Relaxed structures: InGaS3

Films of InGaS3 with (10-10) faces were cut to different thicknesses. Each has the bulk's composition, and bare surfaces. The in-plane lattice was held at the bulk's, and all atoms relaxed.

The (10-10) surface of InGaS3 (R32), 3.7 Å film, relaxed in PBEsol (VASP):
20
Lattice="6.3638 0 0 0 17.0372 0 0 0 15.3877" pbc="T T F"
S 1.581 8.526 6.293
S 2.011 2.753 6.433
S 1.168 14.274 6.419
S 4.799 0.029 6.453
S 4.926 5.337 6.544
S 4.611 11.697 6.548
Ga 3.191 1.049 7.699
In 6.359 3.581 7.693
Ga 3.179 4.367 7.696
In 6.359 7.297 7.693
In 3.177 9.74 7.695
Ga 6.361 12.67 7.692
In 3.177 13.456 7.695
Ga 0.009 15.988 7.689
S 1.429 5.34 8.839
S 1.744 11.7 8.844
S 1.617 17.008 8.934
S 4.35 2.763 8.969
S 5.193 14.285 8.955
S 4.763 8.511 9.094

The (10-10) surface of InGaS3 (R32), 5.5 Å film, relaxed in PBEsol (VASP):
30
Lattice="6.3638 0 0 0 17.0372 0 0 0 17.2264" pbc="T T F"
S 3.072 11.639 5.342
S 1.494 7.879 5.586
S 3.311 2.986 5.989
S 5.083 16.847 6.279
In 2.873 9.559 6.591
S 0.135 4.562 7.172
S 5.918 13.114 7.233
Ga 3.779 1.28 7.341
In 1.977 12.523 7.26
Ga 4.296 4.109 7.598
In 0.695 7.004 7.627
Ga 5.283 15.298 7.748
S 4.861 8.904 7.995
S 1.815 0.814 8.443
S 3.006 5.679 8.613
S 3.266 14.198 8.613
S 1.815 10.544 8.784
S 4.861 2.454 9.231
Ga 5.283 13.098 9.478
In 0.695 4.355 9.599
Ga 4.296 7.249 9.629
Ga 3.779 10.078 9.885
S 5.918 15.281 9.994
In 1.977 15.872 9.966
S 0.135 6.796 10.055
In 2.873 1.8 10.635
S 5.083 11.549 10.947
S 3.311 8.372 11.237
S 1.494 3.479 11.64
S 3.072 16.756 11.884

The (10-10) surface of InGaS3 (R32), 7.4 Å film, relaxed in PBEsol (VASP):
40
Lattice="6.3638 0 0 0 17.0372 0 0 0 19.065" pbc="T T F"
S 1.671 8.4 5.834
S 2.278 2.662 6.21
S 5.217 5.018 6.206
S 1.031 14.192 6.629
S 3.945 11.948 6.726
S 5.481 0.702 6.799
In 0.176 7.045 7.193
Ga 3.324 4.449 7.332
In 2.82 9.715 7.524
In 0.174 3.165 7.603
Ga 5.914 12.693 7.607
Ga 3.405 1.247 7.702
Ga 0.193 15.991 7.874
S 1.608 5.392 8.437
S 4.822 8.395 8.44
In 2.678 13.325 8.517
S 0.992 11.26 8.676
S 2.189 16.741 8.785
S 4.244 3.069 8.97
S 5.112 14.373 9.037
S 1.93 8.343 10.028
S 1.062 2.61 10.095
S 5.371 5.976 10.28
S 4.174 11.456 10.389
In 5.86 9.391 10.548
S 4.79 0.287 10.628
S 1.64 14.321 10.625
Ga 3.375 6.726 11.191
Ga 0.223 4.432 11.363
In 3.356 2.514 11.462
Ga 2.732 10.024 11.458
In 6.002 13.001 11.541
Ga 0.142 1.23 11.733
In 3.358 15.671 11.872
S 2.3 4.977 12.266
S 0.763 10.769 12.339
S 4.213 8.524 12.436
S 2.035 0.661 12.859
S 5.46 3.017 12.855
S 4.853 14.316 13.231
